Monoclinic Tb9V3RePd from first principles

The starting structure is that of Hf9Re4Ni (P63/mmc), with Hf replaced by Tb, the Re on one of its sites replaced by V, and Ni replaced by Pd.

VASP relaxed the atoms and the lattice in PBE, with PBE PAW potentials (V_pv, Pd, Tb_3, Re), a 520 eV cutoff, Gaussian smearing of 0.1 eV and 3×3×3 k-points along the computed cell's own vectors. The spins are collinear and spin–orbit coupling is left out, so no moment has an orbital part. An atom's moment is the part within a sphere round it, so the atoms' moments needn't add up to the cell's. In a test, such moments on V to Ni lay typically 0.2 to 0.4 μB from measured ordered moments. In a test, a search of spin orders like the one below ended with antiparallel spins for three in four known antiferromagnets, and with parallel ones for seven in eight ferromagnets.

Computing times, on virtual CPUs of a shared Intel Xeon server
Method | k-points | Work | Runs | Total CPU time
PBE (VASP) | 3×3×3 | 1 cell of 28 atoms, relaxed | 17 | 34 h
A total includes any relaxation, mostly from another method's geometry, and further runs for band edges, spin states, other properties or references, whose cells and meshes can differ.

The relaxed crystal lies within 0.1 Å of the higher symmetry Ama2. In a test of crystals so near a higher symmetry, about one in twenty had stopped over 1 meV per atom short of its minimum. The 4f electrons of Tb are frozen in the core, as in Tb³⁺, so no computed moment includes theirs. By Hund's rules the free ion has 9 μB, from spin and orbit together, and a crystal's field can lower that. The PBE formation energy is against the pure elements, each relaxed by the same method, and has no fitted corrections. In a test on known compounds, such values lay typically 0.05 eV per atom from measured enthalpies, and over 0.18 in one case of ten. It doesn't show whether the crystal is stable against other compounds.

The crystal is monoclinic, Pm (No. 6), with a = 9.486 Å, b = 8.946 Å, c = 9.530 Å, β = 119.8°. These and the sites are of the conventional cell, and the computed one has 28 atoms.

Element | Site | Position | Spin moment in PBE, without the 4f electrons of Tb (μB)
V | 1b | 0.9170, 1/2, 0.0933 | 0.54
V | 1b | 0.9032, 1/2, 0.8357 | −0.09
V | 1b | 0.1862, 1/2, 0.1152 | −0.20
V | 1a | 0.0729, 0, 0.8862 | 0.24
V | 1a | 0.0696, 0, 0.1626 | 0.08
V | 1a | 0.8261, 0, 0.9068 | −0.52
Pd | 1b | 0.3311, 1/2, 0.6680 | 0.00
Pd | 1a | 0.6636, 0, 0.3321 | 0.00
Tb | 2c | 0.1953, 0.3052, 0.8040 | 0.02
Tb | 2c | 0.1986, 0.3015, 0.3957 | 0.00
Tb | 2c | 0.6106, 0.3064, 0.8055 | −0.01
Tb | 2c | 0.8057, 0.1931, 0.1940 | 0.01
Tb | 2c | 0.8029, 0.1986, 0.6043 | 0.00
Tb | 2c | 0.3919, 0.1953, 0.1965 | −0.02
Tb | 1b | 0.5366, 1/2, 0.4556 | −0.01
Tb | 1b | 0.5450, 1/2, 0.0858 | 0.00
Tb | 1b | 0.9153, 1/2, 0.4503 | 0.01
Tb | 1a | 0.4647, 0, 0.5492 | −0.01
Tb | 1a | 0.4579, 0, 0.9146 | 0.00
Tb | 1a | 0.0815, 0, 0.5450 | 0.01
Re | 2c | 0.0097, 0.2515, 0.9996 | 0.00

Property | Method and value
Net spin moment of the 28-atom cell, without the 4f electrons of Tb | PBE gives 0.06 μB
Formation energy | PBE gives 0.004 eV/atom
Volume | PBE gives 25.06 Å³ per atom

In PBE the state given has antiparallel spins that cancel, and no gap or one of under 0.1 eV. Its spins started with sizes of 2.5 μB on V. The crystal was first relaxed from a start with parallel spins, and two other patterns of signs were then tried at that geometry. The lower lay 2 meV per atom of V below the first state, so it was relaxed in its turn and is the one given. The first had no atom with a moment of 0.1 μB or more, with a net moment of 0.01 μB for this cell. So small a difference leaves the true order open. The relaxation kept the symmetry of the atoms and their starting spins. Any distortions of under 0.02 Å were then averaged out. The crystal started in the space group P63/mmc and ended in Pm. That change may belong to this one state at 0 K, and need not be seen in a sample.